Relaxed structures: Mg6CuSb

The amount of Cd in Mg6CuSb was varied, by putting it in place of one Mg atom (next to 2 Cu and 10 Mg) in cells of 32, 16 and 8 atoms. In each cell the atoms and the lattice relaxed.

Cd substituting for Mg (next to 2 Cu and 10 Mg) in Mg6CuSb (Amm2), 4.17% Cd, relaxed in r2SCAN:
{"group": "Cmm2", "cell": {"a": 9.847, "b": 12.341, "c": 11.111}, "sites": [["Cd", "2a", 0, 0, 0.6732], ["Cu", "2a", 0, 0, 0.1022], ["Cu", "2b", 0, 0.5, 0.1115], ["Cu", "4e", 0, 0.2564, 0.6148], ["Mg", "2b", 0, 0.5, 0.6696], ["Mg", "4c", 0.25, 0.25, 0.3392], ["Mg", "4d", 0.2489, 0, 0.8384], ["Mg", "4e", 0, 0.1256, 0.9138], ["Mg", "4e", 0, 0.1259, 0.4254], ["Mg", "4e", 0, 0.2489, 0.1694], ["Mg", "4e", 0, 0.3738, 0.4204], ["Mg", "4e", 0, 0.377, 0.9197], ["Mg", "8f", 0.2464, 0.1309, 0.5998], ["Mg", "8f", 0.2495, 0.1183, 0.0971], ["Sb", "4c", 0.25, 0.25, 0.8437], ["Sb", "4d", 0.2497, 0.5, 0.3432]]}

Cd substituting for Mg (next to 2 Cu and 10 Mg) in Mg6CuSb (Amm2), 4.17% Cd, relaxed in PBEsol:
{"group": "Cmm2", "cell": {"a": 9.885, "b": 12.269, "c": 10.968}, "sites": [["Cd", "2a", 0, 0, 0.6711], ["Cu", "2a", 0, 0, 0.1047], ["Cu", "2b", 0, 0.5, 0.1203], ["Cu", "4e", 0, 0.2551, 0.6253], ["Mg", "2b", 0, 0.5, 0.6704], ["Mg", "4c", 0.25, 0.25, 0.3377], ["Mg", "4d", 0.2488, 0, 0.8372], ["Mg", "4e", 0, 0.126, 0.4253], ["Mg", "4e", 0, 0.1261, 0.9098], ["Mg", "4e", 0, 0.2482, 0.1688], ["Mg", "4e", 0, 0.3726, 0.4217], ["Mg", "4e", 0, 0.3773, 0.9199], ["Mg", "8f", 0.2465, 0.1304, 0.5984], ["Mg", "8f", 0.249, 0.1187, 0.0955], ["Sb", "4c", 0.25, 0.25, 0.8416], ["Sb", "4d", 0.2484, 0.5, 0.3415]]}

Cd substituting for Mg (next to 2 Cu and 10 Mg) in Mg6CuSb (Amm2), 8.33% Cd, relaxed in r2SCAN:
16
Lattice="0 6.1234 0 4.9553 -3.0617 -5.5174 -4.9553 3.0617 -5.5174" pbc="T T T"
Mg 0 1.537 -10.079
Mg 0 4.586 -10.079
Cd 0 0 -7.436
Cu 0 3.062 -6.841
Mg -2.465 1.597 -6.599
Mg 2.465 1.597 -6.599
Mg -2.465 4.526 -6.599
Mg 2.465 4.526 -6.599
Mg 0 1.54 -4.689
Mg 0 4.583 -4.689
Sb 2.433 0 -3.787
Sb -2.433 6.123 -3.787
Mg -2.468 3.062 -3.738
Mg 2.468 3.062 -3.738
Mg 0 3.062 -1.851
Cu 0 0 -1.172

Cd substituting for Mg (next to 2 Cu and 10 Mg) in Mg6CuSb (Amm2), 8.33% Cd, relaxed in PBEsol:
16
Lattice="0 6.0853 0 4.9677 -3.0426 -5.4528 -4.9677 3.0426 -5.4528" pbc="T T T"
Mg 0 1.535 -9.917
Mg 0 4.55 -9.917
Cd 0 0 -7.34
Cu 0 3.043 -6.91
Mg -2.48 1.582 -6.506
Mg 2.48 1.582 -6.506
Mg -2.48 4.503 -6.506
Mg 2.48 4.503 -6.506
Mg 0 1.541 -4.664
Mg 0 4.545 -4.664
Sb 2.413 0 -3.719
Mg -2.47 3.043 -3.68
Mg 2.47 3.043 -3.68
Sb -2.413 6.085 -3.719
Mg 0 3.043 -1.826
Cu 0 0 -1.186

Cd substituting for Mg (next to 2 Cu and 10 Mg) in Mg6CuSb (Amm2), 16.7% Cd, relaxed in r2SCAN:
8
Lattice="-4.8704 0 0 0 -6.194 0 0 3.097 5.4931" pbc="T T T"
Mg 0 -4.64 0.895
Mg 0 -1.554 0.895
Sb -2.435 -3.097 1.727
Mg -2.435 0 1.764
Cd 0 0 3.589
Cu 0 -3.097 4.302
Mg -2.435 -1.612 4.399
Mg -2.435 1.612 4.399

Cd substituting for Mg (next to 2 Cu and 10 Mg) in Mg6CuSb (Amm2), 16.7% Cd, relaxed in PBEsol:
8
Lattice="-4.8651 0 0 0 -6.1644 0 0 3.0822 5.4297" pbc="T T T"
Mg 0 -4.625 0.886
Mg 0 -1.539 0.886
Sb -2.433 -3.082 1.73
Mg -2.433 0 1.766
Cd 0 0 3.56
Cu 0 -3.082 4.155
Mg -2.433 -1.6 4.367
Mg -2.433 1.6 4.367
